Relaxed structures: InAl4N2P3

In InAl4N2P3, every P atom was replaced by As or Sb. Each began in the structure of InAl4N2P3, and the atoms and the lattice relaxed within its symmetry.

InAl4N2P3 (R3m), relaxed in r2SCAN (VASP):
{"group": "R3m", "cell": {"a": 3.647, "c": 44.83}, "sites": [["Al", "3a", 0, 0, 0.0027], ["Al", "3a", 0, 0, 0.202], ["Al", "3a", 0, 0, 0.4092], ["Al", "3a", 0, 0, 0.796], ["In", "3a", 0, 0, 0.5927], ["N", "3a", 0, 0, 0.2437], ["N", "3a", 0, 0, 0.4512], ["P", "3a", 0, 0, 0.0551], ["P", "3a", 0, 0, 0.6492], ["P", "3a", 0, 0, 0.8481]]}

InAl4N2As3 (R3m), unstable to distortion according to a learned potential, relaxed in r2SCAN (VASP):
{"group": "R3m", "cell": {"a": 3.739, "c": 45.924}, "sites": [["Al", "3a", 0, 0, 0.0026], ["Al", "3a", 0, 0, 0.2029], ["Al", "3a", 0, 0, 0.4105], ["Al", "3a", 0, 0, 0.7956], ["As", "3a", 0, 0, 0.0554], ["As", "3a", 0, 0, 0.6484], ["As", "3a", 0, 0, 0.8482], ["In", "3a", 0, 0, 0.5914], ["N", "3a", 0, 0, 0.2436], ["N", "3a", 0, 0, 0.4514]]}

InAl4N2As3 (R3m), held on the lattice of InAl4N2P3, relaxed in r2SCAN (VASP):
{"group": "R3m", "cell": {"a": 3.647, "c": 44.826}, "sites": [["Al", "3a", 0, 0, 0.2047], ["Al", "3a", 0, 0, 0.5894], ["Al", "3a", 0, 0, 0.7971], ["Al", "3a", 0, 0, 0.9974], ["As", "3a", 0, 0, 0.1522], ["As", "3a", 0, 0, 0.3519], ["As", "3a", 0, 0, 0.9447], ["In", "3a", 0, 0, 0.4086], ["N", "3a", 0, 0, 0.548], ["N", "3a", 0, 0, 0.756]]}
